Relaxed structures from a DFT study of Fe on Ga's site in Ga2O3 (C2/m); octahedral Ga site

They can include metastable forms, forms that only their symmetry keeps from distorting, and reference structures, such as a clean host or a free molecule. Many lattices were held, and may come from another functional.

A supercell with the defect (1 Fe, 35 Ga and 54 O atoms, charge +2, net moment 3 μB), relaxed in r2SCAN:
90
Lattice="0 9.1397 0 7.5287 4.5699 -5.651 -10.8849 0 -5.6579" pbc="T T T"
O -3.641 6.09 -9.935
O -3.637 9.139 -9.933
O -3.64 12.188 -9.935
Ga -2.672 4.57 -9.601
Ga -2.651 7.615 -9.639
Ga -2.65 10.664 -9.639
O -5.919 4.57 -9.119
O 0.269 5.958 -9.145
O -5.92 7.624 -9.106
O 0.195 9.139 -9.104
O -5.918 10.658 -9.105
O 0.267 12.318 -9.144
O -2.15 7.598 -7.866
O -2.15 10.678 -7.865
O -2.173 4.571 -7.842
Ga -5.447 4.571 -7.352
Ga 0.686 6.074 -7.269
Ga -5.42 7.634 -7.346
Ga 0.667 9.139 -7.316
Ga -5.418 10.647 -7.346
Ga 0.687 12.205 -7.269
O 1.661 7.605 -7.083
O 1.662 10.673 -7.084
O -4.467 3.044 -7.02
O 1.695 4.569 -7.042
O -4.468 6.099 -7.02
O -4.423 9.139 -7.015
Ga -8.689 1.534 -6.732
Ga -2.549 3.046 -6.682
Ga -8.669 4.568 -6.734
Ga 3.614 4.569 -6.695
Ga -2.55 6.093 -6.681
Ga -8.691 7.604 -6.73
Ga 3.589 7.615 -6.703
Ga -2.508 9.139 -6.711
Ga 3.589 10.662 -6.704
O -6.768 1.425 -5.973
O -0.661 3.05 -5.999
O -6.786 4.569 -6.025
O 5.491 4.569 -6.014
O -0.66 6.086 -5.997
O 5.488 7.617 -6.013
O -6.768 7.714 -5.97
O -0.65 9.139 -5.996
O 5.488 10.661 -6.013
O -8.809 3.008 -5.29
O -2.725 4.569 -5.285
O -8.808 6.131 -5.289
O 3.429 6.098 -5.312
O -2.72 7.622 -5.295
O 3.418 9.139 -5.309
O -2.721 10.655 -5.295
O 3.429 12.18 -5.312
O -8.767 9.14 -5.227
Ga -6.953 3.08 -4.636
Ga -0.822 4.569 -4.575
Ga -6.952 6.058 -4.635
Ga 5.323 6.097 -4.617
Ga -0.813 7.618 -4.585
Fe -6.946 9.138 -4.632
Ga 5.322 9.14 -4.625
Ga -0.813 10.659 -4.585
Ga 5.323 12.184 -4.618
O -5.079 3.038 -4.283
O 1.104 4.568 -4.263
O -5.078 6.099 -4.282
O 1.103 7.612 -4.272
O -5.121 9.139 -4.307
O 1.103 10.664 -4.273
Ga -4.046 1.54 -3.994
Ga 2.105 3.044 -3.989
Ga -4.066 4.568 -3.986
Ga 2.106 6.092 -3.989
Ga -4.045 7.597 -3.995
Ga 2.096 9.138 -3.984
O -1.174 3.042 -3.433
O -1.175 6.096 -3.433
O -1.174 9.139 -3.438
O -3.601 1.513 -2.226
O 2.606 3.037 -2.204
O -3.604 4.568 -2.214
O 2.606 6.101 -2.203
O -3.601 7.624 -2.226
O 2.558 9.138 -2.186
Ga -0.695 3.047 -1.659
Ga -0.695 6.091 -1.658
Ga -0.702 9.139 -1.666
O 0.304 1.519 -1.357
O 0.318 4.569 -1.366
O 0.303 7.62 -1.356

A supercell with the defect (1 Fe, 63 Ga and 96 O atoms, charge +2, net moment 3 μB), relaxed in r2SCAN:
160
Lattice="0 -12.1863 0 10.8849 0 5.6579 -2.7817 -6.0931 11.3065" pbc="T T T"
O -0.284 -10.668 1.366
O -0.285 -7.62 1.368
O -0.285 -4.566 1.368
O -0.284 -1.518 1.366
Ga 0.682 -12.187 1.71
Ga 0.699 -9.14 1.673
Ga 0.703 -6.093 1.669
Ga 0.699 -3.046 1.673
O 3.629 -10.794 2.161
O 3.558 -7.63 2.21
O 3.558 -4.556 2.21
O 3.629 -1.392 2.161
O 1.207 -9.154 3.441
O 1.184 -6.093 3.445
O 1.208 -3.031 3.441
O 1.206 -12.186 3.458
Ga 4.049 -10.679 4.03
Ga 4.033 -7.613 3.993
Ga 4.033 -4.572 3.993
Ga 4.049 -1.506 4.031
O 5.026 -9.152 4.226
O 5.026 -3.033 4.227
O 5.056 -12.186 4.251
O 5.032 -6.093 4.27
Ga 0.805 -13.71 4.62
Ga 6.968 -12.186 4.623
Ga 0.805 -10.661 4.62
Ga 6.952 -9.139 4.609
Ga 0.819 -7.618 4.604
Ga 6.951 -6.093 4.605
Ga 0.819 -4.567 4.604
Ga 6.952 -3.047 4.609
O 2.704 -13.703 5.296
O 8.844 -12.186 5.298
O 2.705 -10.668 5.296
O 8.841 -9.146 5.295
O 2.706 -7.618 5.306
O 8.845 -6.093 5.296
O 2.706 -4.568 5.307
O 8.841 -3.04 5.295
O 0.648 -12.186 6.01
O 6.778 -10.661 6.002
O 0.654 -9.142 6.008
O 6.78 -7.62 6.003
O 0.652 -6.093 6.014
O 6.78 -4.566 6.003
O 0.654 -3.044 6.008
O 6.778 -1.525 6.002
Ga 2.534 -12.187 6.712
Ga 8.674 -10.661 6.704
Ga 2.54 -9.134 6.706
Ga 8.678 -7.616 6.701
Ga 2.539 -6.094 6.696
Ga 8.678 -4.571 6.701
Ga 2.539 -3.054 6.707
Ga 8.674 -1.526 6.705
O -1.684 -13.716 7.041
O 4.452 -12.186 7.014
O -1.684 -10.657 7.041
O 4.451 -9.139 7.022
O 4.446 -6.093 7.048
O 4.451 -3.048 7.023
O -1.676 -7.616 7.054
O -1.676 -4.57 7.053
Ga -0.679 -15.233 7.321
Ga 5.446 -13.71 7.325
Ga -0.696 -12.187 7.313
Ga 5.446 -10.663 7.325
Ga -0.679 -9.14 7.321
Ga 5.451 -7.616 7.321
Ga -0.679 -6.093 7.326
Ga 5.451 -4.57 7.321
O 2.183 -13.714 7.859
O 8.322 -12.187 7.859
O 2.183 -10.659 7.859
O 8.327 -9.14 7.861
O 2.171 -7.61 7.874
O 8.327 -6.094 7.863
O 2.17 -4.577 7.874
O 8.326 -3.047 7.861
O -0.187 -15.239 9.108
O 5.906 -13.71 9.104
O -0.202 -12.186 9.089
O 5.906 -10.662 9.104
O -0.187 -9.133 9.109
O 5.909 -7.622 9.103
O -0.229 -6.092 9.129
O 5.909 -4.565 9.103
Ga 2.659 -13.709 9.63
Ga 8.778 -12.186 9.644
Ga 2.659 -10.664 9.63
Ga 8.787 -9.14 9.643
Ga 2.686 -7.602 9.628
Ga 8.807 -6.093 9.641
Ga 2.685 -4.584 9.628
Ga 8.787 -3.047 9.643
O 9.788 -13.707 9.924
O 3.644 -12.186 9.935
O 9.788 -10.666 9.924
O 9.797 -7.622 9.931
O 9.797 -4.564 9.931
O 3.634 -15.238 9.956
O 3.634 -9.134 9.956
O 3.665 -6.093 9.973
Ga -0.593 -16.74 10.239
Ga -0.572 -13.697 10.241
Ga -0.572 -10.674 10.241
Ga -0.593 -7.631 10.239
Ga 5.566 -15.23 10.264
Ga 5.56 -12.186 10.268
Ga 5.566 -9.142 10.264
Ga 5.591 -6.093 10.255
O 1.314 -13.723 10.945
O 1.314 -10.65 10.945
O 1.333 -16.853 10.996
O 7.45 -15.239 10.959
O 7.447 -12.186 10.96
O 7.45 -9.134 10.959
O 1.333 -7.519 10.996
O 7.464 -6.093 10.955
O -0.711 -15.282 11.68
O 5.385 -13.717 11.671
O -0.734 -12.186 11.66
O 5.385 -10.656 11.671
O -0.711 -9.09 11.679
O 5.385 -7.604 11.671
O -0.665 -6.093 11.74
O 5.385 -4.582 11.671
Ga 1.155 -15.186 12.323
Ga 1.155 -9.186 12.323
Fe 1.159 -6.093 12.332
Ga 7.284 -13.712 12.366
Ga 1.136 -12.186 12.364
Ga 7.284 -10.662 12.366
Ga 7.298 -7.616 12.361
Ga 7.298 -4.571 12.361
O 3.033 -15.242 12.688
O 3.04 -12.187 12.684
O 3.033 -9.131 12.688
O 2.983 -6.094 12.664
Ga 4.065 -16.739 12.971
Ga 4.047 -13.706 12.975
Ga 4.047 -10.667 12.975
Ga 4.065 -7.635 12.971
O 6.928 -15.24 13.523
O 6.934 -12.187 13.525
O 6.928 -9.133 13.523
O 6.933 -6.094 13.518
O 4.506 -16.769 14.742
O 4.511 -13.715 14.75
O 4.511 -10.657 14.75
O 4.506 -7.604 14.742
Ga 7.399 -15.233 15.298
Ga 7.409 -12.186 15.301
Ga 7.399 -9.14 15.298
Ga 7.394 -6.093 15.292
O 8.399 -16.762 15.607
O 8.411 -13.716 15.591
O 8.411 -10.657 15.591
O 8.4 -7.61 15.607

A supercell with the defect (1 Fe, 35 Ga and 54 O atoms, charge +2, net moment 3 μB), relaxed in HSE06:
90
Lattice="0 9.1259 0 7.529 4.563 -5.6313 -10.8985 0 -5.6559" pbc="T T T"
O -3.647 6.082 -9.923
O -3.643 9.126 -9.921
O -3.646 12.171 -9.923
Ga -2.696 4.564 -9.574
Ga -2.666 7.604 -9.625
Ga -2.666 10.648 -9.625
O -5.906 4.564 -9.102
O 0.268 5.947 -9.122
O -5.912 7.612 -9.087
O 0.198 9.126 -9.08
O -5.911 10.642 -9.086
O 0.266 12.303 -9.121
O -2.183 7.589 -7.853
O -2.184 10.663 -7.853
O -2.208 4.565 -7.823
Ga -5.449 4.564 -7.337
Ga -5.416 7.624 -7.335
Ga 0.666 9.126 -7.295
Ga -5.414 10.631 -7.334
Ga 0.689 6.063 -7.242
Ga 0.69 12.189 -7.243
O 1.65 7.594 -7.063
O 1.651 10.658 -7.063
O -4.482 3.039 -7.002
O 1.687 4.563 -7.016
O -4.483 6.09 -7.001
O -4.435 9.126 -7.002
Ga -8.709 1.539 -6.737
Ga -2.559 3.041 -6.669
Ga -8.686 4.563 -6.735
Ga 3.61 4.563 -6.682
Ga -2.559 6.086 -6.668
Ga -8.71 7.587 -6.736
Ga 3.584 7.605 -6.687
Ga -2.518 9.126 -6.701
Ga 3.584 10.647 -6.688
O -6.781 1.42 -5.972
O -0.67 3.046 -5.995
O -6.8 4.563 -6.029
O 5.487 4.563 -6.005
O -0.668 6.079 -5.993
O 5.485 7.607 -6.002
O -6.781 7.707 -5.969
O -0.661 9.126 -5.993
O 5.485 10.646 -6.002
O -8.817 3.003 -5.282
O -2.732 4.562 -5.263
O -8.817 6.123 -5.282
O 3.429 6.09 -5.289
O -2.73 7.61 -5.275
O 3.418 9.126 -5.284
O -2.73 10.641 -5.274
O 3.429 12.162 -5.289
O -8.771 9.126 -5.206
Ga -6.963 3.082 -4.634
Ga -0.83 4.563 -4.561
Ga -6.963 6.044 -4.633
Ga 5.324 6.088 -4.6
Ga -0.818 7.607 -4.572
Fe -6.955 9.125 -4.629
Ga 5.325 9.127 -4.607
Ga -0.819 10.644 -4.572
Ga 5.325 12.165 -4.6
O -5.091 3.036 -4.281
O 1.101 4.562 -4.257
O -5.091 6.088 -4.28
O 1.102 7.602 -4.265
O -5.133 9.126 -4.306
O 1.102 10.648 -4.266
Ga -4.064 1.542 -3.992
Ga 2.094 3.041 -3.987
Ga -4.084 4.562 -3.984
Ga 2.094 6.083 -3.987
Ga -4.064 7.583 -3.993
Ga 2.085 9.125 -3.978
O -1.158 3.038 -3.422
O -1.159 6.088 -3.421
O -1.157 9.126 -3.427
O -3.628 1.513 -2.229
O 2.587 3.035 -2.205
O -3.63 4.562 -2.216
O 2.587 6.091 -2.205
O -3.627 7.612 -2.229
O 2.534 9.125 -2.179
Ga -0.691 3.044 -1.651
Ga -0.691 6.082 -1.651
Ga -0.697 9.126 -1.659
O 0.315 4.563 -1.362
O 0.3 1.518 -1.349
O 0.3 7.609 -1.349

A supercell with the defect (1 Fe, 35 Ga and 54 O atoms, charge +2, net moment 3 μB), relaxed in PBEsol:
90
Lattice="0 9.148 0 7.5225 4.574 -5.6366 -10.8866 0 -5.6577" pbc="T T T"
O -3.647 6.096 -9.921
O -3.643 9.148 -9.918
O -3.646 12.201 -9.922
Ga -2.677 4.575 -9.592
Ga -2.662 7.622 -9.624
Ga -2.662 10.675 -9.623
O -5.933 4.576 -9.11
O 0.26 5.958 -9.132
O -5.931 7.632 -9.094
O 0.178 9.148 -9.091
O -5.929 10.668 -9.094
O 0.258 12.337 -9.132
O -2.148 7.606 -7.855
O -2.148 10.689 -7.854
O -2.171 4.576 -7.833
Ga -5.448 4.576 -7.346
Ga 0.68 6.08 -7.26
Ga -5.426 7.642 -7.336
Ga 0.662 9.149 -7.307
Ga -5.423 10.657 -7.335
Ga 0.681 12.217 -7.26
O 1.651 7.613 -7.072
O 1.652 10.684 -7.074
O -4.474 3.047 -7.012
O 1.686 4.574 -7.029
O -4.475 6.105 -7.013
O -4.429 9.148 -7.005
Ga -8.691 1.531 -6.728
Ga -2.556 3.049 -6.677
Ga -8.67 4.573 -6.738
Ga 3.61 4.574 -6.686
Ga -2.556 6.1 -6.676
Ga -8.692 7.615 -6.728
Ga 3.582 7.622 -6.694
Ga -2.512 9.148 -6.704
Ga 3.582 10.673 -6.695
O -6.772 1.421 -5.966
O -0.667 3.054 -5.99
O -6.79 4.574 -6.022
O 5.485 4.574 -6
O -0.666 6.092 -5.987
O 5.482 7.625 -5.999
O -6.772 7.726 -5.962
O -0.655 9.147 -5.986
O 5.482 10.672 -5.999
O -8.813 3.01 -5.287
O -2.733 4.574 -5.279
O -8.812 6.14 -5.288
O 3.423 6.105 -5.302
O -2.726 7.629 -5.289
O 3.412 9.148 -5.3
O -2.727 10.666 -5.288
O 3.423 12.192 -5.302
O -8.768 9.149 -5.229
Ga -6.958 3.081 -4.633
Ga -0.828 4.574 -4.565
Ga -6.957 6.066 -4.632
Ga 5.317 6.103 -4.602
Ga -0.819 7.626 -4.574
Fe -6.951 9.147 -4.634
Ga 5.316 9.149 -4.609
Ga -0.819 10.67 -4.574
Ga 5.318 12.195 -4.602
O -5.084 3.04 -4.281
O 1.101 4.573 -4.255
O -5.083 6.105 -4.28
O 1.099 7.619 -4.266
O -5.127 9.148 -4.304
O 1.099 10.674 -4.266
Ga -4.056 1.539 -3.992
Ga 2.098 3.047 -3.98
Ga -4.076 4.573 -3.983
Ga 2.098 6.099 -3.98
Ga -4.056 7.608 -3.993
Ga 2.087 9.147 -3.978
O -1.183 3.047 -3.427
O -1.183 6.102 -3.426
O -1.185 9.148 -3.432
O -3.598 1.516 -2.227
O 2.609 3.038 -2.199
O -3.602 4.573 -2.215
O 2.609 6.108 -2.199
O -3.598 7.631 -2.227
O 2.564 9.146 -2.185
Ga -0.691 3.051 -1.656
Ga -0.691 6.098 -1.656
Ga -0.699 9.149 -1.664
O 0.303 1.521 -1.356
O 0.317 4.575 -1.362
O 0.302 7.628 -1.356
